AuInSn (Cm)

This crystal was modelled from CuInSn (Cm; itself made from In by substitution) by replacing Cu by Au.

We optimised the atoms and lattice with plane-wave PBEsol in VASP, keeping the symmetry.

Computing times, on virtual CPUs of a shared server
Method | k-points | One run
PBEsol (VASP) | 12×12×6 | 3.8 min on 1 CPU
One run is the wall time to compute the 3-atom cell from scratch, at fixed geometry with those k-points, plus any analysis of its bands, orbitals and charges, which differs between methods.

The relaxed crystal lies within 0.1 Å of the higher symmetry P3m1. In a test of crystals so near a higher symmetry, about one in twenty had stopped over 1 meV per atom short of its minimum. The density of states is a broadened average over interpolated bands, and can be 20% or more from the value at the Fermi level itself. The Fermi velocity is from interpolated bands, which at times puts it 10 to 20% too low.

data_AuInSn
_symmetry_space_group_name_H-M 'Cm'
_symmetry_Int_Tables_number 8
_cell_length_a 6.339
_cell_length_b 3.643
_cell_length_c 6.066
_cell_angle_alpha 90
_cell_angle_beta 90.09
_cell_angle_gamma 90
loop_
_atom_site_label
_atom_site_fract_x
_atom_site_fract_y
_atom_site_fract_z
Au1 0.3333 0 0.3328
In1 0.6663 0 0.6361
Sn1 0.0004 0 0.0311

Property | PBEsol
Formation energy (eV/atom) | −0.130
Volume per atom (Å³) | 23.35
Density of states at E_F (states/eV per atom) | 0.42
Mean Fermi velocity (10⁵ m/s) | 10.6

It has no band gap in PBEsol. The machine-learned potential SevenNet-l3i5 has no result, as it relaxes the crystal to another structure.